Relaxed structures: Sb2AsS2

In Sb2AsS2, one Sb atom in 12 (3-fold site) was replaced by Al, Ga or Pt. All runs used one cell of 30 atoms, in which the atoms and the lattice relaxed.

Al substituting for Sb (3-fold site) in Sb2AsS2 (C2/m), 1 in 12, relaxed in r2SCAN+D3(BJ):
30
Lattice="5.4357 5.932 -0.151 5.4357 -5.932 -0.151 -5.1679 0 -10.9759" pbc="T T T"
S -1.226 0 -10.208
Sb 1.666 -1.988 -9.961
Sb 1.666 1.988 -9.961
S 4.128 -1.685 -9.901
Sb -3.628 0 -9.933
S 4.128 1.685 -9.901
S 1.976 -4.009 -8.218
S 1.591 0 -8.213
S 1.976 4.009 -8.218
Al 3.824 0 -7.994
Sb -1.018 -1.99 -7.405
Sb -1.018 1.99 -7.405
As 4.169 -1.759 -6.082
As 4.169 1.759 -6.082
As 7.161 0 -5.695
As 1.772 -1.963 -5.575
As -1.289 0 -5.602
As 1.772 1.963 -5.575
Sb 6.82 -1.99 -3.944
Sb 6.82 1.99 -3.944
Sb 1.29 0 -3.822
S 3.767 -3.962 -2.965
S 3.809 0 -3.012
S 3.767 3.962 -2.965
Sb 3.99 -1.92 -1.284
Sb 3.99 1.92 -1.284
Sb 9.344 0 -1.202
S 6.927 0 -1.019
S 1.607 -2.036 -0.899
S 1.607 2.036 -0.899

Al substituting for Sb (3-fold site) in Sb2AsS2 (C2/m), 1 in 12, relaxed in rVV10:
30
Lattice="5.5175 6.0626 -0.1456 5.5175 -6.0626 -0.1456 -5.2618 0 -11.1625" pbc="T T T"
S -1.245 0 -10.359
Sb 1.703 -2.034 -10.126
S 4.206 -1.725 -10.059
Sb -3.691 0 -10.073
S 4.206 1.725 -10.059
Sb 1.703 2.034 -10.126
S 1.97 -4.088 -8.329
S 1.612 0 -8.338
S 1.97 4.088 -8.329
Al 3.875 0 -8.097
Sb -1.042 -2.03 -7.538
Sb -1.042 2.03 -7.538
As 4.243 -1.795 -6.165
As 4.243 1.795 -6.165
As 7.231 0 -5.79
As 1.779 -2 -5.658
As -1.319 0 -5.685
As 1.779 2 -5.658
Sb 6.899 -2.031 -3.989
Sb 6.899 2.031 -3.989
Sb 1.317 0 -3.847
S 3.882 0 -3.061
S 3.838 -4.049 -3.03
S 3.838 4.049 -3.03
Sb 4.031 -1.974 -1.295
Sb 9.475 0 -1.268
Sb 4.031 1.974 -1.295
S 7.013 0 -1.057
S 1.598 -2.075 -0.926
S 1.598 2.075 -0.926

Ga substituting for Sb (3-fold site) in Sb2AsS2 (C2/m), 1 in 12, relaxed in r2SCAN+D3(BJ):
30
Lattice="5.4304 5.9266 -0.0802 5.4304 -5.9266 -0.0802 -5.3121 0 -11.3453" pbc="T T T"
S 4.058 -1.96 -10.611
S -1.368 0 -10.553
S 4.058 1.96 -10.611
Sb 1.637 -2.004 -10.336
Sb 1.637 2.004 -10.336
Sb -3.775 0 -10.244
S 1.862 -3.964 -8.474
S 1.796 0 -8.544
S 1.862 3.964 -8.474
Sb -1.176 -1.966 -7.694
Sb -1.176 1.966 -7.694
Ga 3.616 0 -7.225
As 4.035 -2.016 -5.942
As -1.416 0 -5.863
As 4.035 2.016 -5.942
As 7.03 0 -5.708
As 1.608 -2.002 -5.585
As 1.608 2.002 -5.585
Sb 6.764 -1.947 -3.872
Sb 6.764 1.947 -3.872
Sb 1.322 0 -3.8
S 3.706 0 -3.053
S 3.713 -3.957 -3.041
S 3.713 3.957 -3.041
Sb 3.954 -1.984 -1.227
Sb 9.378 0 -1.248
Sb 3.954 1.984 -1.227
S 6.957 0 -0.973
S 1.538 -1.977 -0.906
S 1.538 1.977 -0.906

Ga substituting for Sb (3-fold site) in Sb2AsS2 (C2/m), 1 in 12, relaxed in rVV10:
30
Lattice="5.4924 6.0686 -0.069 5.4924 -6.0686 -0.069 -5.3986 0 -11.5028" pbc="T T T"
S 4.114 -2.003 -10.726
S -1.387 0 -10.676
S 4.114 2.003 -10.726
Sb 1.647 -2.046 -10.44
Sb -3.841 0 -10.355
Sb 1.647 2.046 -10.44
S 1.762 0 -8.617
S 1.837 -4.059 -8.546
S 1.837 4.059 -8.546
Sb -1.195 -2.012 -7.812
Sb -1.195 2.012 -7.812
Ga 3.682 0 -7.333
As 4.086 -2.067 -6.007
As 4.086 2.067 -6.007
As -1.428 0 -5.937
As 7.077 0 -5.782
As 1.596 -2.048 -5.662
As 1.596 2.048 -5.662
Sb 6.823 -1.992 -3.899
Sb 6.823 1.992 -3.899
Sb 1.314 0 -3.833
S 3.774 -4.051 -3.1
S 3.764 0 -3.107
S 3.774 4.051 -3.1
Sb 3.982 -2.03 -1.25
Sb 9.472 0 -1.265
Sb 3.982 2.03 -1.25
S 7.005 0 -0.982
S 1.521 -2.027 -0.921
S 1.521 2.027 -0.921

Pt substituting for Sb (3-fold site) in Sb2AsS2 (C2/m), 1 in 12, relaxed in r2SCAN+D3(BJ):
30
Lattice="5.3042 5.9298 -0.165 5.3042 -5.9298 -0.165 -5.0135 0 -11.2029" pbc="T T T"
S -1.054 -3.864 -10.457
S -1.192 0 -10.508
S -1.054 3.864 -10.457
Sb -3.648 0 -10.27
Sb 1.896 -1.899 -10.133
Sb 1.896 1.899 -10.133
S 1.901 -3.956 -8.497
S 1.901 3.956 -8.497
S 2.486 0 -8.301
Sb -1.024 -1.942 -7.603
Sb -1.024 1.942 -7.603
Pt 4.529 0 -7.147
As 4.004 -2.062 -5.934
As 4.004 2.062 -5.934
As -1.523 0 -5.822
As 6.642 0 -5.777
As 1.579 -1.962 -5.664
As 1.579 1.962 -5.664
Sb 6.425 -2.045 -3.995
Sb 6.425 2.045 -3.995
Sb 1.299 0 -3.845
S 3.573 -3.994 -3.167
S 3.573 3.994 -3.167
S 3.633 0 -3.101
Sb 9.107 0 -1.632
Sb 3.868 -1.992 -1.2
Sb 3.868 1.992 -1.2
S 6.758 0 -1.14
S 1.444 -2.026 -0.91
S 1.444 2.026 -0.91

Pt substituting for Sb (3-fold site) in Sb2AsS2 (C2/m), 1 in 12, relaxed in rVV10:
30
Lattice="5.3918 6.069 -0.1581 5.3918 -6.069 -0.1581 -5.1165 0 -11.382" pbc="T T T"
S -1.212 0 -10.655
S -1.073 -3.966 -10.62
S -1.073 3.966 -10.62
Sb -3.716 0 -10.386
Sb 1.917 -1.942 -10.283
Sb 1.917 1.942 -10.283
S 1.897 -4.044 -8.606
S 1.897 4.044 -8.606
S 2.491 0 -8.402
Sb -1.052 -1.993 -7.744
Sb -1.052 1.993 -7.744
Pt 4.586 0 -7.26
As 4.062 -2.11 -6.018
As 4.062 2.11 -6.018
As -1.532 0 -5.92
As 6.742 0 -5.848
As 1.575 -2.006 -5.747
As 1.575 2.006 -5.747
Sb 6.538 -2.094 -4.021
Sb 6.538 2.094 -4.021
Sb 1.309 0 -3.878
S 3.656 -4.087 -3.228
S 3.706 0 -3.157
S 3.656 4.087 -3.228
Sb 9.248 0 -1.633
Sb 3.914 -2.039 -1.23
S 6.841 0 -1.163
Sb 3.914 2.039 -1.23
S 6.836 -3.994 -1.09
S 6.836 3.994 -1.09
